Magnetic moments of Dy2CoPtO6 (P21/c)

The starting structure is Materials Project mp-1213101.

VASP relaxed the atoms and the lattice in PBE+U, with PBE PAW potentials (O, Co, Dy_3, Pt), a 520 eV cutoff, Gaussian smearing of 0.05 eV, U = 3.32 eV on Co d and 5×4×3 k-points along the computed cell's own vectors. r2SCAN was run once at that geometry, with no U, from the same starting spins. The spins are collinear and spin–orbit coupling is left out, so no moment has an orbital part. An atom's moment is the part within a sphere round it, so the atoms' moments needn't add up to the cell's. In a test, such moments on V to Ni lay typically 0.2 to 0.4 μB from measured ordered moments. In a test, a search of spin orders like the one below ended with antiparallel spins for three in four known antiferromagnets, and with parallel ones for seven in eight ferromagnets.

Computing times, on virtual CPUs of a shared Intel Xeon server
Method | k-points | Work | Runs | Total CPU time
PBE+U (VASP) | 5×4×3 | 1 cell of 20 atoms, relaxed | 3 | 2.2 h
r2SCAN (VASP) | 5×4×3 | 1 cell of 20 atoms, fixed geometry | 1 | 96 min
A total includes any relaxation, mostly from another method's geometry, and further runs for band edges, spin states, other properties or references, whose cells and meshes can differ.

The 4f electrons of Dy are frozen in the core, as in Dy³⁺, so no computed moment includes theirs. By Hund's rules the free ion has 10 μB, from spin and orbit together, and a crystal's field can lower that. The PBE+U formation energy is against the pure elements, each relaxed by the same method but with no U on Co. It includes the fitted corrections of Wang et al. (2021) that the Materials Project uses: −0.687 eV for each O and −1.638 eV for each Co. In a test on known compounds, such values lay typically 0.05 eV per atom from measured enthalpies, and over 0.18 in one case of ten. It doesn't show whether the crystal is stable against other compounds.

The crystal is monoclinic, P21/c (No. 14), with a = 5.316 Å, b = 5.773 Å, c = 9.329 Å, β = 124.6°. These and the sites are of the conventional cell, and the computed one has 20 atoms.

Element | Site | Position | Spin moment in PBE+U, without the 4f electrons of Dy (μB) | Spin moment in r2SCAN, without the 4f electrons of Dy (μB)
O | 4e | 0.6254, 0.4502, 0.2513 | 0.04 | 0.05
O | 4e | 0.8818, 0.3037, 0.0628 | 0.04 | 0.05
O | 4e | 0.2550, 0.3107, 0.4400 | 0.04 | 0.04
Co | 2d | 1/2, 0, 1/2 | 2.66 | 2.62
Dy | 4e | 0.2246, 0.5765, 0.2499 | 0.00 | 0.00
Pt | 2a | 0, 0, 0 | 0.06 | 0.06

Net spin moment of the 20-atom cell, without the 4f electrons of Dy: PBE+U gives 6.00 μB, r2SCAN gives 6.00 μB
Formation energy: PBE+U gives −2.601 eV/atom
Volume: PBE+U gives 11.78 Å³ per atom

In PBE+U the state given has parallel spins, and a gap at the computed k-points. Its spins started with sizes of 4 μB on Co. The crystal was first relaxed from a start with parallel spins, and one other pattern of signs was then tried at that geometry. The first state is the one given. The other had antiparallel spins that cancel, and lay 1 meV per atom of Co above it. So small a difference leaves the true order open. The relaxation kept the symmetry of the atoms and their starting spins. Any distortions of under 0.02 Å were then averaged out.